Relaxed structures: Si3Ge5

In Si3Ge5, one Ge atom in 20 (next to 4 Ge) was replaced by N or Bi. All runs used one cell of 32 atoms, in which the atoms and the lattice relaxed.

N substituting for Ge (next to 4 Ge) in Si3Ge5 (P-43m), 1 in 20, relaxed in PBE (GPAW):
{"group": "I-43m", "cell": {"a": 11.171}, "sites": [["Ge", "6b", 0, 0, 0.5], ["Ge", "8c", 0.1102, 0.1102, 0.8898], ["Ge", "24g", 0.1261, 0.3704, 0.6296], ["N", "2a", 0, 0, 0], ["Si", "24g", 0.0016, 0.2445, 0.2445]]}

Bi substituting for Ge (next to 4 Ge) in Si3Ge5 (P-43m), 1 in 20, relaxed in PBE (GPAW):
{"group": "I-43m", "cell": {"a": 11.406}, "sites": [["Bi", "2a", 0, 0, 0], ["Ge", "6b", 0, 0, 0.5], ["Ge", "8c", 0.1383, 0.1383, 0.8617], ["Ge", "24g", 0.1252, 0.1252, 0.3737], ["Si", "24g", 0.0007, 0.2528, 0.2528]]}
